La3H2FCl6 (Cm)

La3H2FCl6 was derived from LaHCl2 (R3m) by replacing 33.3% of the H by F in an ordered pattern.

How was it computed?
We optimised the atoms and lattice with plane-wave r2SCAN+D3(BJ) in our DFT code, keeping the symmetry. For comparison we relaxed it with the hybrid HSE06+D3(BJ) (our DFT code).

Computing times, on virtual CPUs of a shared AMD EPYC server
Method | k-points | One run
r2SCAN+D3(BJ) (our DFT code) | 4×5×5 | 1.9 min on 1 CPU
r2SCAN+D3(BJ) (VASP) | 4×5×5 | not given
r2SCAN+rVV10 (our DFT code) | 4×5×5 | 67 s on 1 CPU
DD-r2SCANH (VASP) | 3×3×3 | not given
HSE06+D3(BJ) (our DFT code) | 3×3×3 | 2.4 min on 1 CPU
One run is the wall time to compute the 12-atom cell from scratch, at fixed geometry with those k-points, plus any analysis of its bands, orbitals and charges, which differs between methods. One run of DD-r2SCANH (VASP) leaves out the run for its permittivity. Semilocal runs correct the energies, forces and stresses of HSE06+D3(BJ) (our DFT code) for a coarse k-mesh, and a single run's time leaves them out.

HSE06+D3(BJ) (our DFT code): In tests on layered crystals, this functional made a layer's own lattice about 1% too small, and put the layers about 3% too close. The HSE06+D3(BJ) k-mesh is coarse, which can put its gap about 0.05 eV off.

What does the calculation predict?
Property | Method and value
Band gap (eV) | r2SCAN+D3(BJ) gives 4.61, HSE06+D3(BJ) gives 5.58
Formation energy (eV/atom) | r2SCAN+D3(BJ) gives −2.573, HSE06+D3(BJ) gives −2.493
Volume per atom (Å³) | r2SCAN+D3(BJ) gives 23.24, HSE06+D3(BJ) gives 22.18
Bulk modulus (GPa) | HSE06+D3(BJ) gives 34

In r2SCAN+D3(BJ) the gap is indirect; the valence edge is mainly H s and Cl p; the conduction edge is mainly La f. The hybrid DD-r2SCANH in the program VASP disagrees on the band gap, giving 7.04 eV. LDA in the program GPAW has no result, as it didn't converge within the allowed steps.

What is known of its stability?
At 0 K, r2SCAN+D3(BJ) finds no imaginary vibration at the zone centre.

Where are the atoms?
The crystal is monoclinic (Cm). Its primitive cell in POSCAR format:
La3H2FCl6
1.0
-2.044 -1.1801 -6.4198
-0.0001 7.0821 -0.0002
6.1332 -3.5412 -0.0002
F H Cl La
1 2 6 3
Direct
0.0006 0.0005 0.6671
0.9999 0.3332 0.3332
0.9999 0.6666 0.9998
0.7231 0.2485 0.9152
0.7244 0.5672 0.5751
0.7244 0.9084 0.2339
0.2764 0.7507 0.758
0.2764 0.0913 0.4173
0.2762 0.4341 0.1007
0.0001 0 0.0047
0.0001 0.338 0.6666
0.9991 0.6618 0.3284